Cd4S2TeSe (I-4)

This crystal was built from Cd2SSe (I-42d) by replacing 50% of the Se by Te in an ordered pattern.

How was it computed?
HSE06: hybrid DFT (VASP), gave the structure
r2SCAN: meta-GGA DFT (VASP), relaxed for itself
PET-OMat-S+D3(BJ): machine-learned potential, relaxed for itself

Computing times, on virtual CPUs of a shared Intel Xeon server
Method | k-points | One run
HSE06 (VASP) | 2×2×2 | 4.2 min on 2 CPUs
r2SCAN (VASP) | 6×6×6 | 2.7 min on 6 CPUs
revTPSS (VASP) | 6×6×6 | 4.4 min on 4 CPUs
DD-r2SCANH (VASP) | 3×3×3 | 3.7 min on 12 CPUs
PET-OMat-S+D3(BJ) | n/a | under 1 s on 1 CPU
One run is the wall time to compute the 8-atom cell from scratch, at fixed geometry with those k-points, plus any analysis of its bands, orbitals and charges, which differs between methods. One run of DD-r2SCANH (VASP) leaves out the run for its permittivity. Semilocal runs correct the energies, forces and stresses of HSE06 (VASP) for a coarse k-mesh, and a single run's time leaves them out.

Spin-orbit coupling is left out of the properties listed below, though the crystal holds Te. The formation energy's elemental references include the S8 molecule. The HSE06 k-mesh is coarse, which can put its gap about 0.1 eV off.

Where are the atoms?
data_Cd4S2TeSe
_symmetry_space_group_name_H-M 'I-4'
_symmetry_Int_Tables_number 82
_cell_length_a 6.122
_cell_length_b 6.122
_cell_length_c 12.21
_cell_angle_alpha 90
_cell_angle_beta 90
_cell_angle_gamma 90
loop_
_atom_site_label
_atom_site_fract_x
_atom_site_fract_y
_atom_site_fract_z
S1 0.5 0 0.25
S2 0 0 0.5
Te1 0 0.5 0.25
Se1 0 0 0
Cd1 0.2602 0.2253 0.3793

What does the calculation predict?
Property | HSE06 | r2SCAN | PET-OMat-S+D3(BJ)
Band gap (eV) | 1.67 | 1.18 | n/a
Formation energy (eV/atom) | −0.691 | −0.711 | −0.555
Volume per atom (Å³) | 28.61 | 28.52 | 28.22
Bulk modulus (GPa) | 52 | 53 | 52

In HSE06 the gap is direct; the valence edge is mainly Te p, S p and Se p; the conduction edge is mainly Cd s and S s. vdW-DF3-opt2 typically makes a semiconductor's gap 1.2 eV too narrow. VdW-DF3-opt2 in the program Quantum ESPRESSO disagrees on the band gap, giving 0.53 eV. LDA in the program GPAW disagrees on the band gap, giving 0.62 eV.

What is known of its stability?
At 0 K, PBEsol in the program VASP finds no imaginary vibration at the zone centre. Its HSE06 energy of mixing from Cd2SSe and Cd2STe in the I-42d structure is +5 meV/atom.